Relaxed structures: Sr3V2O8

In Sr3V2O8, one V atom in 4 was replaced by Mg, Ni or Zn. All runs used one cell of 26 atoms, in which the atoms and the lattice relaxed.

Mg substituting for V in Sr3V2O8 (R-3m), 1 in 4, spin-polarized, relaxed in r2SCAN (doubtful: the cell's symmetry or starting geometry may have kept it from a lower structure):
26
Lattice="-5.5521 0 0 2.7761 -4.8083 0 0 3.2055 13.7824" pbc="T T T"
O 0 -3.206 0.188
Mg -2.776 -1.603 1.421
O -2.776 -3.381 2.229
O -4.316 -0.714 2.229
O -1.236 -0.714 2.229
Sr 0 -3.206 2.731
Sr 0 0 4.3
O -1.388 -2.404 4.832
O 1.388 -2.404 4.832
O -2.776 0 4.832
V -2.776 -1.603 5.422
O 0 0 6.712
Sr -2.776 1.603 6.902
O -2.776 -1.603 7.124
V 0 0 8.4
O 0 -1.606 8.979
O -4.161 0.803 8.979
O -1.391 0.803 8.979
Sr -2.776 -1.603 9.562
Sr -2.776 1.603 10.992
O -1.383 -0.798 11.648
O 1.383 -0.798 11.648
O 0 1.597 11.648
V 0 0 12.258
O -2.776 1.603 13.334
Sr -2.776 -1.603 13.65

Mg substituting for V in Sr3V2O8 (R-3m), 1 in 4, spin-polarized, relaxed in PBEsol (doubtful: the cell's symmetry or starting geometry may have kept it from a lower structure):
26
Lattice="-5.5247 0 0 2.7624 -4.7845 0 0 3.1897 13.6708" pbc="T T T"
O 0 -3.19 0.211
Mg -2.762 -1.595 1.419
O -2.762 -3.381 2.191
O -4.31 -0.702 2.191
O -1.215 -0.702 2.191
Sr 0 -3.19 2.72
Sr 0 0 4.254
O -1.373 -2.397 4.786
O 1.373 -2.397 4.786
O -2.762 0.01 4.786
V -2.762 -1.595 5.375
O 0 0 6.644
Sr -2.762 1.595 6.846
O -2.762 -1.595 7.077
V 0 0 8.332
O 0 -1.607 8.911
O -4.133 0.804 8.911
O -1.392 0.804 8.911
Sr -2.762 -1.595 9.493
Sr -2.762 1.595 10.903
O -1.383 -0.798 11.555
O 1.383 -0.798 11.555
O 0 1.597 11.555
V 0 0 12.166
O -2.762 1.595 13.215
Sr -2.762 -1.595 13.573

Mg substituting for V in Sr3V2O8 (R-3m), 1 in 4, spin-polarized, relaxed in r2SCAN+rVV10 (doubtful: the cell's symmetry or starting geometry may have kept it from a lower structure):
26
Lattice="-5.5127 0 0 2.7564 -4.7742 0 0 3.1828 13.765" pbc="T T T"
O 0 -3.183 0.192
Mg -2.756 -1.591 1.417
O -2.756 -3.364 2.227
O -4.291 -0.705 2.227
O -1.221 -0.705 2.227
Sr 0 -3.183 2.727
Sr 0 0 4.301
O -1.372 -2.391 4.82
O 1.372 -2.391 4.82
O -2.756 0.007 4.82
V -2.756 -1.591 5.415
O 0 0 6.7
Sr -2.756 1.591 6.896
O -2.756 -1.591 7.118
V 0 0 8.389
O 0 -1.602 8.972
O -4.126 0.801 8.972
O -1.387 0.801 8.972
Sr -2.756 -1.591 9.551
Sr -2.756 1.591 10.984
O -1.378 -0.796 11.628
O 1.378 -0.796 11.628
O 0 1.592 11.628
V 0 0 12.243
O -2.756 1.591 13.317
Sr -2.756 -1.591 13.637

Ni substituting for V in Sr3V2O8 (R-3m), 1 in 4, spin-polarized, relaxed in r2SCAN (doubtful: the cell's symmetry or starting geometry may have kept it from a lower structure):
26
Lattice="-5.6008 0 0 2.8004 -4.8505 0 0 3.2336 13.4532" pbc="T T T"
Sr 0 0 0.003
O 0 -3.234 0.216
Ni -2.8 -1.617 1.478
O -2.8 -3.267 2.078
O -4.229 -0.792 2.078
O -1.372 -0.792 2.078
Sr 0 -3.234 2.631
Sr 0 0 4.099
O -1.404 -2.423 4.678
O 1.404 -2.423 4.678
O -2.8 -0.005 4.678
V -2.8 -1.617 5.253
O 0 0 6.506
Sr 0 -3.234 6.72
O -2.8 -1.617 6.948
V 0 0 8.197
O 0 -1.612 8.773
O -4.205 0.806 8.773
O -1.396 0.806 8.773
Sr -2.8 -1.617 9.369
Sr -2.8 1.617 10.786
O -1.396 -0.806 11.4
O 1.396 -0.806 11.4
O 0 1.612 11.4
V 0 0 11.979
O -2.8 1.617 13.197

Ni substituting for V in Sr3V2O8 (R-3m), 1 in 4, spin-polarized, relaxed in PBEsol (doubtful):
26
Lattice="-5.5272 0 0 2.7636 -4.7867 0 0 3.1911 13.4254" pbc="T T T"
O 0 -3.191 0.211
Ni -2.764 -1.596 1.48
O -2.764 -3.231 2.038
O -4.18 -0.778 2.038
O -1.347 -0.778 2.038
Sr 0 -3.191 2.601
Sr 0 0 4.122
O -1.372 -2.399 4.664
O 1.372 -2.399 4.664
O -2.764 0.011 4.664
V -2.764 -1.596 5.248
O 0 0 6.497
Sr -2.764 1.596 6.716
O -2.764 -1.596 6.945
V 0 0 8.192
O 0 -1.607 8.774
O -4.136 0.803 8.774
O -1.392 0.803 8.774
Sr -2.764 -1.596 9.346
Sr -2.764 1.596 10.805
O -1.392 -0.804 11.364
O 1.392 -0.804 11.364
O 0 1.607 11.364
V 0 0 11.95
O -2.764 1.596 13.206
Sr -2.764 -1.596 13.404

Ni substituting for V in Sr3V2O8 (R-3m), 1 in 4, spin-polarized, relaxed in r2SCAN+rVV10 (doubtful: the cell's symmetry or starting geometry may have kept it from a lower structure):
26
Lattice="-5.5628 0 0 2.7814 -4.8175 0 0 3.2117 13.4341" pbc="T T T"
Sr 0 0 0.004
O 0 -3.212 0.218
Ni -2.781 -1.606 1.475
O -2.781 -3.25 2.08
O -4.205 -0.784 2.08
O -1.357 -0.784 2.08
Sr 0 -3.212 2.624
Sr 0 0 4.096
O -1.389 -2.41 4.666
O 1.389 -2.41 4.666
O -2.781 0.002 4.666
V -2.781 -1.606 5.245
O 0 0 6.494
Sr 0 -3.212 6.711
O -2.781 -1.606 6.94
V 0 0 8.186
O 0 -1.608 8.765
O -4.171 0.804 8.765
O -1.392 0.804 8.765
Sr -2.781 -1.606 9.353
Sr -2.781 1.606 10.774
O -1.392 -0.804 11.379
O 1.392 -0.804 11.379
O 0 1.608 11.379
V 0 0 11.961
O -2.781 1.606 13.176

Zn substituting for V in Sr3V2O8 (R-3m), 1 in 4, spin-polarized, relaxed in r2SCAN (doubtful: the cell's symmetry or starting geometry may have kept it from a lower structure):
26
Lattice="-5.5819 0 0 2.7909 -4.834 0 0 3.2227 13.5621" pbc="T T T"
O 0 -3.223 0.203
Zn -2.791 -1.611 1.483
O -2.791 -3.342 2.114
O -4.29 -0.746 2.114
O -1.292 -0.746 2.114
Sr 0 -3.223 2.649
Sr 0 0 4.187
O -1.398 -2.416 4.729
O 1.398 -2.416 4.729
O -2.791 -0.002 4.729
V -2.791 -1.611 5.31
O 0 0 6.583
Sr -2.791 1.611 6.788
O -2.791 -1.611 7.006
V 0 0 8.274
O 0 -1.611 8.848
O -4.187 0.805 8.848
O -1.395 0.805 8.848
Sr -2.791 -1.611 9.439
Sr -2.791 1.611 10.874
O -1.39 -0.802 11.473
O 1.39 -0.802 11.473
O 0 1.605 11.473
V 0 0 12.07
O -2.791 1.611 13.232
Sr -2.791 -1.611 13.5

Zn substituting for V in Sr3V2O8 (R-3m), 1 in 4, spin-polarized, relaxed in PBEsol (doubtful: the cell's symmetry or starting geometry may have kept it from a lower structure):
26
Lattice="-5.543 0 0 2.7715 -4.8004 0 0 3.2003 13.5203" pbc="T T T"
O 0 -3.2 0.213
Zn -2.771 -1.6 1.462
O -2.772 -3.356 2.112
O -4.292 -0.722 2.112
O -1.251 -0.722 2.112
Sr 0 -3.2 2.651
Sr 0 0 4.184
O -1.379 -2.404 4.711
O 1.379 -2.404 4.711
O -2.771 0.008 4.711
V -2.771 -1.6 5.295
O 0 0 6.56
Sr -2.771 1.6 6.771
O -2.771 -1.6 6.993
V 0 0 8.25
O 0 -1.611 8.823
O -4.148 0.805 8.823
O -1.395 0.805 8.823
Sr -2.771 -1.6 9.409
Sr -2.771 1.6 10.831
O -1.388 -0.802 11.434
O 1.388 -0.802 11.434
O 0 1.603 11.434
V 0 0 12.035
O -2.771 1.6 13.165
Sr -2.771 -1.6 13.468

Zn substituting for V in Sr3V2O8 (R-3m), 1 in 4, spin-polarized, relaxed in r2SCAN+rVV10 (doubtful: the cell's symmetry or starting geometry may have kept it from a lower structure):
26
Lattice="-5.5425 0 0 2.7713 -4.8 0 0 3.2 13.5504" pbc="T T T"
O 0 -3.2 0.206
Zn -2.771 -1.6 1.475
O -2.771 -3.323 2.118
O -4.263 -0.739 2.118
O -1.279 -0.739 2.118
Sr 0 -3.2 2.644
Sr 0 0 4.187
O -1.382 -2.402 4.721
O 1.382 -2.402 4.721
O -2.771 0.004 4.721
V -2.771 -1.6 5.306
O 0 0 6.575
Sr -2.771 1.6 6.783
O -2.771 -1.6 7.004
V 0 0 8.267
O 0 -1.606 8.845
O -4.151 0.803 8.845
O -1.391 0.803 8.845
Sr -2.771 -1.6 9.428
Sr -2.771 1.6 10.868
O -1.386 -0.8 11.458
O 1.386 -0.8 11.458
O 0 1.6 11.458
V 0 0 12.06
O -2.771 1.6 13.215
Sr -2.771 -1.6 13.488
